Relaxed structures: Cd2Zn2Se3Te

Biaxial strain was applied to Cd2Zn2Se3Te in the (001) plane. Positive strain is tensile. Indices refer to the conventional cell of the ordered crystal (Cm). The atoms and the rest of the lattice relaxed, so that the only stress is the imposed one.

Cd2Zn2Se3Te (Cm), relaxed in r2SCAN (VASP):
{"group": "Cm", "cell": {"a": 15.635, "b": 4.225, "c": 7.378, "beta": 117.09}, "sites": [["Cd", "2a", 0.2641, 0, 0.9142], ["Cd", "2a", 0.4875, 0, 0.8168], ["Se", "2a", 0.1859, 0, 0.5098], ["Se", "2a", 0.4242, 0.5, 0.5745], ["Se", "2a", 0.4525, 0, 0.1406], ["Te", "2a", 0.1864, 0.5, 0.0291], ["Zn", "2a", 0.004, 0, 0.3448], ["Zn", "2a", 0.2455, 0.5, 0.4202]]}

Cd2Zn2Se3Te (Cm), -1.5% biaxial strain in the (001) plane, relaxed in r2SCAN (VASP):
{"group": "Cm", "cell": {"a": 15.4, "b": 4.162, "c": 7.434, "beta": 116.22}, "sites": [["Cd", "2a", 0.264, 0, 0.91], ["Cd", "2a", 0.4882, 0, 0.8171], ["Se", "2a", 0.1853, 0, 0.5124], ["Se", "2a", 0.4245, 0.5, 0.5744], ["Se", "2a", 0.4524, 0, 0.1391], ["Te", "2a", 0.1871, 0.5, 0.0341], ["Zn", "2a", 0.003, 0, 0.3433], ["Zn", "2a", 0.2454, 0.5, 0.4197]]}

Cd2Zn2Se3Te (Cm), -1.5% biaxial strain in the (001) plane, relaxed in PBEsol (GPAW):
{"group": "Cm", "cell": {"a": 15.268, "b": 4.127, "c": 7.364, "beta": 116.28}, "sites": [["Cd", "2a", 0.2636, 0, 0.9115], ["Cd", "2a", 0.4882, 0, 0.8163], ["Se", "2a", 0.1856, 0, 0.5141], ["Se", "2a", 0.4249, 0.5, 0.5745], ["Se", "2a", 0.4521, 0, 0.1369], ["Te", "2a", 0.1868, 0.5, 0.0341], ["Zn", "2a", 0.0032, 0, 0.342], ["Zn", "2a", 0.2455, 0.5, 0.4208]]}

Cd2Zn2Se3Te (Cm), -3% biaxial strain in the (001) plane, relaxed in r2SCAN (VASP):
{"group": "Cm", "cell": {"a": 15.166, "b": 4.099, "c": 7.494, "beta": 115.35}, "sites": [["Cd", "2a", 0.2635, 0, 0.9055], ["Cd", "2a", 0.4891, 0, 0.8178], ["Se", "2a", 0.1847, 0, 0.5149], ["Se", "2a", 0.4251, 0.5, 0.5745], ["Se", "2a", 0.452, 0, 0.1373], ["Te", "2a", 0.1878, 0.5, 0.0394], ["Zn", "2a", 0.0021, 0, 0.3406], ["Zn", "2a", 0.2457, 0.5, 0.4198]]}

Cd2Zn2Se3Te (Cm), -3% biaxial strain in the (001) plane, relaxed in PBEsol (GPAW):
{"group": "Cm", "cell": {"a": 15.036, "b": 4.064, "c": 7.425, "beta": 115.42}, "sites": [["Cd", "2a", 0.2632, 0, 0.907], ["Cd", "2a", 0.489, 0, 0.8168], ["Se", "2a", 0.1849, 0, 0.5167], ["Se", "2a", 0.4254, 0.5, 0.5744], ["Se", "2a", 0.452, 0, 0.1353], ["Te", "2a", 0.1874, 0.5, 0.0393], ["Zn", "2a", 0.0023, 0, 0.3399], ["Zn", "2a", 0.2457, 0.5, 0.4206]]}

Cd2Zn2Se3Te (Cm), -4.5% biaxial strain in the (001) plane, relaxed in r2SCAN (VASP):
{"group": "Cm", "cell": {"a": 14.931, "b": 4.035, "c": 7.55, "beta": 114.46}, "sites": [["Cd", "2a", 0.2625, 0, 0.8995], ["Cd", "2a", 0.4899, 0, 0.8199], ["Se", "2a", 0.184, 0, 0.5161], ["Se", "2a", 0.4261, 0.5, 0.5758], ["Se", "2a", 0.451, 0, 0.1364], ["Te", "2a", 0.1885, 0.5, 0.0439], ["Zn", "2a", 0.0012, 0, 0.3388], ["Zn", "2a", 0.2467, 0.5, 0.4196]]}

Cd2Zn2Se3Te (Cm), -4.5% biaxial strain in the (001) plane, relaxed in PBEsol (GPAW):
{"group": "Cm", "cell": {"a": 14.804, "b": 4.002, "c": 7.484, "beta": 114.55}, "sites": [["Cd", "2a", 0.2629, 0, 0.9014], ["Cd", "2a", 0.4898, 0, 0.8186], ["Se", "2a", 0.1842, 0, 0.5181], ["Se", "2a", 0.4261, 0.5, 0.5756], ["Se", "2a", 0.4515, 0, 0.1347], ["Te", "2a", 0.1882, 0.5, 0.0434], ["Zn", "2a", 0.0013, 0, 0.3387], ["Zn", "2a", 0.2461, 0.5, 0.4195]]}

Cd2Zn2Se3Te (Cm), -4.5% biaxial strain in the (001) plane, other dimensions held, relaxed in r2SCAN (VASP):
{"group": "Cm", "cell": {"a": 14.931, "b": 4.035, "c": 7.31, "beta": 116.04}, "sites": [["Cd", "2a", 0.2666, 0, 0.9082], ["Cd", "2a", 0.4875, 0, 0.8158], ["Se", "2a", 0.1846, 0, 0.5147], ["Se", "2a", 0.4229, 0.5, 0.5717], ["Se", "2a", 0.4552, 0, 0.1416], ["Te", "2a", 0.1874, 0.5, 0.0353], ["Zn", "2a", 0.0026, 0, 0.345], ["Zn", "2a", 0.2432, 0.5, 0.4177]]}

Cd2Zn2Se3Te (Cm), -4.5% biaxial strain in the (001) plane, other dimensions held, relaxed in PBEsol (GPAW):
{"group": "Cm", "cell": {"a": 14.803, "b": 4.002, "c": 7.236, "beta": 116.1}, "sites": [["Cd", "2a", 0.2683, 0, 0.9116], ["Cd", "2a", 0.4873, 0, 0.8137], ["Se", "2a", 0.1847, 0, 0.5173], ["Se", "2a", 0.4218, 0.5, 0.5711], ["Se", "2a", 0.4569, 0, 0.1414], ["Te", "2a", 0.1871, 0.5, 0.033], ["Zn", "2a", 0.0025, 0, 0.3463], ["Zn", "2a", 0.2414, 0.5, 0.4156]]}
